Relaxed structures: BaZrO3

One point defect at a time was put into BaZrO3: Ba vacancy; Zr-on-Ba antisite. The perfect cell has 40 atoms. Its lattice was held, and the atoms relaxed.

A neutral Ba vacancy in BaZrO3 (Pm-3m), 40-atom cell, relaxed in PBE (VASP):
{"group": "Pm-3m", "cell": {"a": 8.472}, "sites": [["Ba", "1a", 0, 0, 0], ["Ba", "3c", 0, 0.5, 0.5], ["Ba", "3d", 0, 0, 0.5], ["O", "12i", 0, 0.2484, 0.2484], ["O", "12j", 0.2408, 0.2408, 0.5], ["Zr", "8g", 0.2531, 0.2531, 0.2531]]}

A neutral Zr-on-Ba antisite in BaZrO3 (Pm-3m), 40-atom cell, spin-polarized, relaxed in PBE (VASP):
40
Lattice="0 -6.9174 4.8913 5.9906 3.4587 4.8914 -5.9906 3.4587 4.8914" pbc="T T T"
Zr -0.039 0.014 3.597
O 0.212 -1.827 4.712
O 1.459 0.89 4.81
Ba 2.977 -1.684 4.915
O 4.414 0.746 4.902
O -1.534 0.681 4.956
Zr -0.039 -3.492 6.076
Zr -2.946 1.698 6.102
Zr 2.995 1.742 6.071
O -4.576 2.916 7.001
O 4.414 -2.506 7.202
O -1.534 -2.434 7.159
O 1.459 -2.642 7.307
O -3.349 0.004 7.302
Ba 0.037 0.003 7.301
O 2.845 0.003 7.301
Ba 5.882 0.003 7.301
O 1.46 2.648 7.294
O -0.248 -5.096 7.427
Ba 3.033 -5.107 7.411
O -1.533 2.44 7.441
O 4.414 2.512 7.398
Zr -2.946 -1.692 8.499
Zr 2.995 -1.736 8.53
Zr -0.038 3.498 8.525
O 1.414 4.715 9.546
O -1.533 -0.677 9.646
Zr -4.868 -3.456 9.747
O -2.731 -3.456 9.746
Ba 0.045 -3.456 9.747
O 2.938 -3.456 9.746
O 4.414 -0.742 9.699
Ba 2.978 1.689 9.686
O 1.46 -0.885 9.792
O -4.576 -1.251 9.947
O 0.212 1.832 9.888
Zr -0.038 -0.008 11.004
O -0.247 -1.816 12.066
Ba 3.033 -1.805 12.081
O 1.414 0.549 12.492
